Relaxed structures: Bi2OS2

In Bi2OS2, one Bi atom in 12 was replaced by Mg or Pb. All runs used one cell of 30 atoms, in which the atoms and the lattice relaxed.

Bi2OS2 (Ibam), relaxed in PBEsol (our DFT code):
{"group": "Ibam", "cell": {"a": 6.837, "b": 10.984, "c": 5.655}, "sites": [["Bi", "8j", 0.2235, 0.098, 0], ["O", "4a", 0, 0, 0.25], ["S", "8j", 0.1481, 0.3665, 0]]}

Bi2OS2 (Ibam), relaxed in optB88-vdW (CP2K):
{"group": "Ibam", "cell": {"a": 6.978, "b": 11.208, "c": 5.83}, "sites": [["Bi", "8j", 0.2229, 0.0984, 0], ["O", "4a", 0, 0, 0.25], ["S", "8j", 0.1468, 0.3661, 0]]}

Mg substituting for Bi in Bi2OS2 (Ibam), 1 in 12, relaxed in PBEsol (our DFT code):
30
Lattice="6.7754 -0.0202 0 -3.4041 5.405 -8.4737 3.3713 5.3849 8.4737" pbc="T T T"
O 3.412 5.569 -7.014
S -1.046 3.847 -5.649
Bi 1.902 4.41 -5.649
Mg -2.137 6.499 -5.649
S 0.642 6.746 -5.649
O 3.412 5.569 -4.284
S 1.01 3.925 -2.863
Bi 4.883 4.376 -2.94
Bi 1.882 6.487 -2.799
S -0.99 6.873 -2.724
O 3.376 5.406 -1.422
S 2.415 1.468 -0.1
Bi 5.286 1.082 -0.026
S 5.775 3.899 -0.017
Bi 4.92 6.463 -0.017
S 1.025 6.847 0.039
S 4.381 9.31 0.039
Bi 1.889 4.284 0.055
Bi 1.479 9.781 0.115
O 3.395 5.341 1.42
S 7.784 3.633 2.825
Bi 4.896 4.241 2.825
Bi 1.843 6.505 2.825
S 5.775 6.783 2.825
O 3.395 5.341 4.229
Bi 8.664 4.264 5.594
S 7.8 6.827 5.61
S 5.775 3.899 5.666
Bi 4.92 6.463 5.666
O 3.376 5.406 7.071

Mg substituting for Bi in Bi2OS2 (Ibam), 1 in 12, relaxed in r2SCAN (our DFT code):
30
Lattice="6.7932 -0.0419 0 -3.4299 5.5352 -8.6183 3.3633 5.4933 8.6183" pbc="T T T"
O 3.423 5.729 -7.127
S -1.198 3.865 -5.746
Bi 1.985 4.58 -5.746
Mg -2.175 6.695 -5.746
S 0.603 6.783 -5.746
O 3.423 5.729 -4.364
S 1.026 4.067 -2.958
Bi 4.947 4.497 -2.976
Bi 1.926 6.56 -2.837
S -1.01 7.009 -2.716
O 3.367 5.505 -1.445
S 2.42 1.474 -0.157
S 5.756 4.014 -0.072
Bi 5.356 1.024 -0.036
Bi 4.912 6.529 -0.044
Bi 1.869 4.409 0.111
S 1.044 6.957 0.082
S 4.389 9.56 0.085
Bi 1.517 10.032 0.103
O 3.392 5.431 1.434
S 7.845 3.636 2.873
Bi 4.735 4.389 2.873
Bi 1.687 6.734 2.873
S 5.734 6.835 2.873
O 3.392 5.431 4.312
Bi 8.663 4.367 5.634
S 7.837 6.915 5.663
S 5.756 4.014 5.818
Bi 4.912 6.529 5.789
O 3.367 5.505 7.191

Pb substituting for Bi in Bi2OS2 (Ibam), 1 in 12, relaxed in PBEsol (our DFT code):
30
Lattice="6.8704 0.0068 0 -3.4296 5.4527 -8.4866 3.4408 5.4595 8.4866" pbc="T T T"
O 3.421 5.441 -7.095
S -1.038 3.907 -5.658
Bi 1.976 4.398 -5.658
Pb -1.838 6.632 -5.658
S 1.065 6.908 -5.658
O 3.421 5.441 -4.22
Bi 4.974 4.395 -2.853
S 1.005 3.996 -2.814
Bi 1.932 6.517 -2.833
S -1.01 6.923 -2.781
O 3.437 5.456 -1.409
Bi 5.361 1.065 0.004
S 2.42 1.471 -0.048
S 5.859 4 0.012
Bi 1.893 4.386 -0.004
Bi 4.973 6.535 -0.005
S 1.017 6.925 0.018
S 4.446 9.456 -0.015
Bi 1.544 9.848 0.024
O 3.428 5.472 1.417
S 7.884 3.956 2.829
Bi 4.938 4.395 2.829
Bi 1.901 6.572 2.829
S 5.864 6.902 2.829
O 3.428 5.472 4.24
S 5.859 4 5.645
S 7.888 6.931 5.64
Bi 8.763 4.393 5.662
Bi 4.973 6.535 5.663
O 3.437 5.456 7.067

Pb substituting for Bi in Bi2OS2 (Ibam), 1 in 12, relaxed in optB88-vdW (CP2K):
30
Lattice="6.9978 -0.0051 0 -3.5027 5.5904 -8.7666 3.4951 5.5853 8.7666" pbc="T T T"
O 3.482 5.603 -7.319
S -1.057 3.952 -5.844
Bi 1.991 4.508 -5.844
Pb -1.952 6.809 -5.844
S 1.018 7.042 -5.844
O 3.482 5.603 -4.37
S 1.016 4.089 -2.93
Bi 5.085 4.491 -2.942
Bi 1.975 6.667 -2.918
S -1.023 7.087 -2.835
O 3.487 5.581 -1.456
S 2.479 1.496 -0.087
Bi 5.478 1.077 -0.005
S 5.967 4.086 -0.019
Bi 1.943 4.497 0.02
Bi 5.079 6.691 -0.028
S 1.028 7.086 0.04
S 4.511 9.675 0.008
Bi 1.582 10.081 0.02
O 3.482 5.598 1.466
S 7.981 3.984 2.922
Bi 4.973 4.512 2.922
Bi 1.904 6.772 2.922
S 5.962 7.043 2.922
O 3.482 5.598 4.378
Bi 8.941 4.492 5.824
S 8.026 7.081 5.804
S 5.967 4.086 5.863
Bi 5.079 6.691 5.872
O 3.487 5.581 7.3
